Relaxed structures: PbO2

In PbO2, every Pb atom was replaced by Si, Ge or Sn. Each began in the structure of PbO2, and the atoms and the lattice relaxed within its symmetry.

PbO2 (Pnma), relaxed in MS-B86bl (VASP):
{"group": "Pnma", "cell": {"a": 8.286, "b": 3.533, "c": 5.71}, "sites": [["O", "4c", 0.1092, 0.75, 0.8924], ["O", "4c", 0.1382, 0.75, 0.3781], ["Pb", "4c", 0.1639, 0.25, 0.1441]]}

SiO2 (Pnma), relaxed in r2SCAN+rVV10 (our DFT code):
{"group": "Pnma", "cell": {"a": 8.649, "b": 2.668, "c": 4.336}, "sites": [["O", "4c", 0.032, 0.75, 0.7866], ["O", "4c", 0.2266, 0.75, 0.1567], ["Si", "4c", 0.135, 0.25, 0.9547]]}

SiO2 (Pnma), relaxed in MS-B86bl (VASP):
{"group": "Pnma", "cell": {"a": 8.739, "b": 2.687, "c": 4.416}, "sites": [["O", "4c", 0.034, 0.75, 0.7907], ["O", "4c", 0.2257, 0.75, 0.1615], ["Si", "4c", 0.1355, 0.25, 0.959]]}

SiO2 (Pnma), relaxed in HSE06 (our DFT code):
{"group": "Pnma", "cell": {"a": 8.646, "b": 2.663, "c": 4.369}, "sites": [["O", "4c", 0.033, 0.75, 0.7902], ["O", "4c", 0.2263, 0.75, 0.159], ["Si", "4c", 0.1353, 0.25, 0.9573]]}

GeO2 (Pnma), unstable to distortion according to a learned potential, relaxed in r2SCAN+rVV10 (our DFT code):
{"group": "Pnma", "cell": {"a": 9.172, "b": 2.864, "c": 4.553}, "sites": [["Ge", "4c", 0.135, 0.25, 0.9504], ["O", "4c", 0.0304, 0.75, 0.7825], ["O", "4c", 0.2276, 0.75, 0.149]]}

GeO2 (Pnma), unstable to distortion according to a learned potential, relaxed in MS-B86bl (VASP):
{"group": "Pnma", "cell": {"a": 9.305, "b": 2.876, "c": 4.654}, "sites": [["Ge", "4c", 0.136, 0.25, 0.9583], ["O", "4c", 0.035, 0.75, 0.7887], ["O", "4c", 0.2247, 0.75, 0.1624]]}

GeO2 (Pnma), unstable to distortion according to a learned potential, relaxed in HSE06 (our DFT code):
{"group": "Pnma", "cell": {"a": 9.174, "b": 2.859, "c": 4.611}, "sites": [["Ge", "4c", 0.1356, 0.25, 0.9533], ["O", "4c", 0.0319, 0.75, 0.7887], ["O", "4c", 0.2275, 0.75, 0.152]]}

SnO2 (Pnma), relaxed in MS-B86bl (VASP):
{"group": "Pnma", "cell": {"a": 7.921, "b": 3.342, "c": 5.418}, "sites": [["O", "4c", 0.1073, 0.75, 0.8888], ["O", "4c", 0.1428, 0.75, 0.3735], ["Sn", "4c", 0.1633, 0.25, 0.141]]}

SnO2 (Pnma), held on the lattice of PbO2, relaxed in r2SCAN (our DFT code):
{"group": "Pnma", "cell": {"a": 8.086, "b": 3.512, "c": 5.632}, "sites": [["O", "4c", 0.0981, 0.75, 0.8821], ["O", "4c", 0.1646, 0.75, 0.3383], ["Sn", "4c", 0.1624, 0.25, 0.1157]]}

SnO2 (Pnma), held on the lattice of PbO2, relaxed in r2SCAN+rVV10 (our DFT code):
{"group": "Pnma", "cell": {"a": 8.034, "b": 3.499, "c": 5.608}, "sites": [["O", "4c", 0.1001, 0.75, 0.8833], ["O", "4c", 0.1608, 0.75, 0.3444], ["Sn", "4c", 0.1632, 0.25, 0.1214]]}

SnO2 (Pnma), held on the lattice of PbO2, relaxed in MS-B86bl (VASP):
{"group": "Pnma", "cell": {"a": 8.292, "b": 3.532, "c": 5.71}, "sites": [["O", "4c", 0.0947, 0.75, 0.8797], ["O", "4c", 0.1701, 0.75, 0.3271], ["Sn", "4c", 0.1595, 0.25, 0.1023]]}

SnO2 (Pnma), held on the lattice of PbO2, relaxed in HSE06 (our DFT code):
{"group": "Pnma", "cell": {"a": 8.075, "b": 3.489, "c": 5.59}, "sites": [["O", "4c", 0.0967, 0.75, 0.8809], ["O", "4c", 0.1673, 0.75, 0.3358], ["Sn", "4c", 0.1613, 0.25, 0.1133]]}
